Computed properties of In3AlAs3Bi (Amm2)

In3AlAs3Bi was derived from In3GaAs3Sb (Amm2; itself made from InAs by substitution) by replacing Sb by Bi, then replacing Ga by Al.

PBEsol: plane-wave DFT (our DFT code), gave the structure
PET-OMat-S: machine-learned potential, relaxed for itself
r2SCAN+D4: meta-GGA DFT (our DFT code), relaxed for itself

Computing times, on virtual CPUs of a shared Intel Xeon (Granite Rapids) server
Method | k-points | One run
PBEsol (our DFT code) | 9×6×6 | 3.9 min on 2 CPUs
r2SCAN+D4 (our DFT code) | 9×6×6 | 2.6 min on 16 CPUs
PET-OMat-S | n/a | under 1 s on 1 CPU
One run is the wall time to compute the 8-atom cell from scratch, at fixed geometry with those k-points, plus any analysis of its bands, orbitals and charges, which differs between methods.

Orthorhombic, Amm2 (No. 38), with a = 4.328 Å, b = 8.692 Å, c = 12.325 Å
Al 2b (1/2, 0, 0.8772)
As 2a (0, 0, 0.9912), 4e (1/2, 0.263, 0.2548)
In 4d (0, 0.237, 0.1310), 2b (1/2, 0, 0.3592)
Bi 2a (0, 0, 0.5007)

Al has 4 As at 2.55 to 2.58 Å.

At 0 K, PBEsol finds no imaginary vibration at the zone centre, though PBEsol in the program VASP finds a vibration that is very soft or unstable.

Property | Method and value
Formation energy (eV/atom) | PBEsol gives −0.106, PET-OMat-S gives −0.141
Volume per atom (Å³) | PBEsol gives 28.98, PET-OMat-S gives 30.40, r2SCAN+D4 gives 28.97
Bulk modulus (GPa) | PBEsol gives 51, PET-OMat-S gives 45, r2SCAN+D4 gives 54
Shear modulus (GPa) | PBEsol gives 21, PET-OMat-S gives 22, r2SCAN+D4 gives 26
Debye temperature from elasticity (K) | PBEsol gives 208, PET-OMat-S gives 211, r2SCAN+D4 gives 228
Highest TO phonon at Γ (cm⁻¹) | PBEsol gives 292, PET-OMat-S gives 278, r2SCAN+D4 gives 301

It has no band gap in PBEsol. The tight-binding model GFN1-xTB has no result, as it failed a test of convergence.